ZrCoGa4 (Cmcm)

The starting structure is that of ErNiGa4 (Cmcm), with Ni replaced by Co, and Er replaced by Zr.

Method
VASP relaxed the atoms and the lattice in PBE, with PBE PAW potentials (Co, Ga_d, Zr_sv), a 520 eV cutoff, Gaussian smearing of 0.1 eV and 7×7×4 k-points along the computed cell's own vectors. The spins are collinear and spin–orbit coupling is left out, so no moment has an orbital part. An atom's moment is the part within a sphere round it, so the atoms' moments needn't add up to the cell's.

Computing times, on virtual CPUs of a shared Intel Xeon server
Method | k-points | Work | Runs | Total CPU time
PBE (VASP) | 7×7×4 | 1 cell of 12 atoms, relaxed | 6 | 6.9 h
A total includes any relaxation, mostly from another method's geometry, and further runs for band edges, spin states, other properties or references, whose cells and meshes can differ.

The PBE formation energy is against the pure elements, each relaxed by the same method, and has no fitted corrections. In a test on known compounds, such values lay typically 0.05 eV per atom from measured enthalpies, and over 0.18 in one case of ten. It doesn't show whether the crystal is stable against other compounds.

Results
Net spin moment of the 12-atom cell: PBE gives 0.00 μB
Formation energy: PBE gives −0.375 eV/atom
Volume: PBE gives 16.08 Å³ per atom

In PBE the state given has no atom with a moment of 0.1 μB or more, and no gap or one of under 0.1 eV. Its spins started with sizes of 2.5 μB on Co. The crystal was first relaxed from a start with parallel spins, and two other patterns of signs were then tried at that geometry. Both ended with much the same moments as the first. An order that wasn't tried may lie lower. The relaxation kept the symmetry of the atoms and their starting spins. Any distortions of under 0.02 Å were then averaged out.

Structure
The crystal is orthorhombic, Cmcm (No. 63), with a = 3.988 Å, b = 14.969 Å, c = 6.463 Å. These and the sites are of the conventional cell, and the computed one has 12 atoms.

Element | Site | Position | Spin moment in PBE (μB)
Co | 4c | 0, 0.2228, 1/4 | 0.00
Ga | 4b | 0, 1/2, 0 | 0.00
Ga | 4c | 0, 0.0673, 1/4 | 0.00
Ga | 8f | 0, 0.6844, 0.0469 | 0.00
Zr | 4c | 0, 0.1196, 3/4 | 0.00